Relaxed structures: Pb5SSe2Te2

The Se and Te atoms of Pb5SSe2Te2 were arranged in different patterns on the sites that they share. All patterns used one cell of 20 atoms with 8 of these sites, and the atoms and the lattice relaxed.

Pb5SSe2Te2 (R-3m), R-3m order with 29% unlike pairs, relaxed in r2SCAN (VASP):
{"group": "R-3m", "cell": {"a": 4.441, "c": 54.305}, "sites": [["Pb", "3b", 0, 0, 0.5], ["Pb", "6c", 0, 0, 0.094], ["Pb", "6c", 0, 0, 0.3036], ["S", "3a", 0, 0, 0], ["Se", "6c", 0, 0, 0.3955], ["Te", "6c", 0, 0, 0.2029]]}

Pb5SSe2Te2 (R-3m), R-3m order with 29% unlike pairs, relaxed in PBEsol (VASP):
{"group": "R-3m", "cell": {"a": 4.381, "c": 53.603}, "sites": [["Pb", "3b", 0, 0, 0.5], ["Pb", "6c", 0, 0, 0.0939], ["Pb", "6c", 0, 0, 0.3037], ["S", "3a", 0, 0, 0], ["Se", "6c", 0, 0, 0.3954], ["Te", "6c", 0, 0, 0.2029]]}

Pb5SSe2Te2 (R-3m), R-3m order with 43% unlike pairs, relaxed in r2SCAN (VASP):
{"group": "R-3m", "cell": {"a": 4.442, "c": 108.59}, "sites": [["Pb", "6c", 0, 0, 0.0471], ["Pb", "6c", 0, 0, 0.1519], ["Pb", "6c", 0, 0, 0.2499], ["Pb", "6c", 0, 0, 0.3482], ["Pb", "6c", 0, 0, 0.4488], ["S", "3a", 0, 0, 0], ["S", "3b", 0, 0, 0.5], ["Se", "6c", 0, 0, 0.0995], ["Se", "6c", 0, 0, 0.3023], ["Te", "6c", 0, 0, 0.1997], ["Te", "6c", 0, 0, 0.3986]]}

Pb5SSe2Te2 (R-3m), R-3m order with 43% unlike pairs, relaxed in PBEsol (VASP):
{"group": "R-3m", "cell": {"a": 4.383, "c": 107.164}, "sites": [["Pb", "6c", 0, 0, 0.047], ["Pb", "6c", 0, 0, 0.1519], ["Pb", "6c", 0, 0, 0.2499], ["Pb", "6c", 0, 0, 0.3482], ["Pb", "6c", 0, 0, 0.4488], ["S", "3a", 0, 0, 0], ["S", "3b", 0, 0, 0.5], ["Se", "6c", 0, 0, 0.0995], ["Se", "6c", 0, 0, 0.3023], ["Te", "6c", 0, 0, 0.1996], ["Te", "6c", 0, 0, 0.3986]]}

Pb5SSe2Te2 (R3m), relaxed in r2SCAN (VASP):
{"group": "R3m", "cell": {"a": 4.441, "c": 108.605}, "sites": [["Pb", "3a", 0, 0, 0.0474], ["Pb", "3a", 0, 0, 0.1522], ["Pb", "3a", 0, 0, 0.2505], ["Pb", "3a", 0, 0, 0.3486], ["Pb", "3a", 0, 0, 0.4534], ["Pb", "3a", 0, 0, 0.5474], ["Pb", "3a", 0, 0, 0.6522], ["Pb", "3a", 0, 0, 0.7504], ["Pb", "3a", 0, 0, 0.8486], ["Pb", "3a", 0, 0, 0.9492], ["S", "3a", 0, 0, 0.0004], ["S", "3a", 0, 0, 0.5004], ["Se", "3a", 0, 0, 0.1982], ["Se", "3a", 0, 0, 0.5999], ["Se", "3a", 0, 0, 0.6981], ["Se", "3a", 0, 0, 0.8027], ["Te", "3a", 0, 0, 0.1018], ["Te", "3a", 0, 0, 0.3007], ["Te", "3a", 0, 0, 0.399], ["Te", "3a", 0, 0, 0.899]]}

Pb5SSe2Te2 (R3m), relaxed in PBEsol (VASP):
{"group": "R3m", "cell": {"a": 4.382, "c": 107.173}, "sites": [["Pb", "3a", 0, 0, 0.0508], ["Pb", "3a", 0, 0, 0.1515], ["Pb", "3a", 0, 0, 0.2496], ["Pb", "3a", 0, 0, 0.3477], ["Pb", "3a", 0, 0, 0.4526], ["Pb", "3a", 0, 0, 0.5466], ["Pb", "3a", 0, 0, 0.6515], ["Pb", "3a", 0, 0, 0.7495], ["Pb", "3a", 0, 0, 0.8478], ["Pb", "3a", 0, 0, 0.9527], ["S", "3a", 0, 0, 0.4996], ["S", "3a", 0, 0, 0.9995], ["Se", "3a", 0, 0, 0.1973], ["Se", "3a", 0, 0, 0.3019], ["Se", "3a", 0, 0, 0.4001], ["Se", "3a", 0, 0, 0.8019], ["Te", "3a", 0, 0, 0.101], ["Te", "3a", 0, 0, 0.6011], ["Te", "3a", 0, 0, 0.6992], ["Te", "3a", 0, 0, 0.8982]]}

Pb5SSe2Te2 (R-3m), R-3m order with 14% unlike pairs, relaxed in r2SCAN (VASP):
{"group": "R-3m", "cell": {"a": 4.441, "c": 108.606}, "sites": [["Pb", "6c", 0, 0, 0.0471], ["Pb", "6c", 0, 0, 0.1519], ["Pb", "6c", 0, 0, 0.2541], ["Pb", "6c", 0, 0, 0.3482], ["Pb", "6c", 0, 0, 0.4489], ["S", "3a", 0, 0, 0], ["S", "3b", 0, 0, 0.5], ["Se", "6c", 0, 0, 0.3022], ["Se", "6c", 0, 0, 0.3967], ["Te", "6c", 0, 0, 0.0975], ["Te", "6c", 0, 0, 0.1996]]}

Pb5SSe2Te2 (R-3m), R-3m order with 14% unlike pairs, relaxed in PBEsol (VASP):
{"group": "R-3m", "cell": {"a": 4.382, "c": 107.172}, "sites": [["Pb", "6c", 0, 0, 0.0471], ["Pb", "6c", 0, 0, 0.152], ["Pb", "6c", 0, 0, 0.2542], ["Pb", "6c", 0, 0, 0.3482], ["Pb", "6c", 0, 0, 0.4489], ["S", "3a", 0, 0, 0], ["S", "3b", 0, 0, 0.5], ["Se", "6c", 0, 0, 0.3022], ["Se", "6c", 0, 0, 0.3967], ["Te", "6c", 0, 0, 0.0975], ["Te", "6c", 0, 0, 0.1996]]}
